Monoclinic KCrP2O7 from first principles

KCrP2O7 was built from KCrAs2O7 (C2; itself made from KCrP2S7 by substitution) by replacing As by P.

Structure relaxed by PBEsol in the program VASP. Also run on that structure: the hybrid HSE06 (VASP). Relaxed separately: the machine-learned potential PET-OMat-S.

Computing times, on virtual CPUs of a shared server
Method | k-points | One run
PBEsol (VASP) | 6×6×5 | 3.1 min on 6 CPUs
r2SCAN (VASP) | 6×6×5 | 6.6 min on 8 CPUs
HSE06 (VASP) | 3×3×3 | 6.4 min on 16 CPUs
PET-OMat-S | n/a | under 1 s on 1 CPU
One run is the wall time to compute the 11-atom cell from scratch, at fixed geometry with those k-points, plus any analysis of its bands, orbitals and charges, which differs between methods.

The cell's proportions changed by 26% as it relaxed. The HSE06 k-mesh misses a band edge, which was reached by a step of 0.20 eV along the PBEsol bands. The formation energy's elemental references include orthorhombic P. The spins were started parallel, and another order may lie lower.

Property | Method and value
Band gap (eV) | PBEsol gives 1.77, HSE06 gives 4.91
Formation energy (eV/atom) | PBEsol gives −2.256
Spin moment per atom (μB) | PBEsol gives 0.27, HSE06 gives 0.27
Volume per atom (Å³) | PBEsol gives 14.93, PET-OMat-S gives 15.94
Bulk modulus (GPa) | PET-OMat-S gives 40

In PBEsol the valence edge is mainly Cr d and O p; the conduction edge is mainly Cr d.

At 0 K, PET-OMat-S finds no imaginary vibration at the zone centre.

The crystal is monoclinic (C2). Its primitive cell in extended XYZ format, in Å:
11
Lattice="-5.4012 0.1441 -0.3876 0.7279 -5.3538 -0.3876 -0.8201 -0.9143 5.565" pbc="T T T"
O -4.975 -0.238 -0.388
O -3.481 -1.73 4.332
O -1.222 -1.887 1.142
O -3.749 -4.705 3.647
O -2.202 -4.447 0.292
O -1.311 -3.453 4.498
O -4.151 -2.476 0.458
K -0.661 -4.933 2.395
Cr -2.365 -2.58 -0.388
P 0.033 -1.934 0.249
P -3.567 -5.947 4.541